Relaxed structures: Nb3Ge

In Nb3Ge, every Ge atom was replaced by Si, Sn or Bi. Each began in the structure of Nb3Ge, and the atoms and the lattice relaxed within its symmetry.

Nb3Sn (Pm-3n), held on the lattice of Nb3Ge, relaxed in r2SCAN (VASP):
{"group": "Pm-3n", "cell": {"a": 5.145}, "sites": [["Nb", "6c", 0, 0.5, 0.25], ["Sn", "2a", 0, 0, 0]]}

Nb3Sn (Pm-3n), held on the lattice of Nb3Ge, relaxed in PBE (VASP):
{"group": "Pm-3n", "cell": {"a": 5.161}, "sites": [["Nb", "6c", 0, 0.5, 0.25], ["Sn", "2a", 0, 0, 0]]}
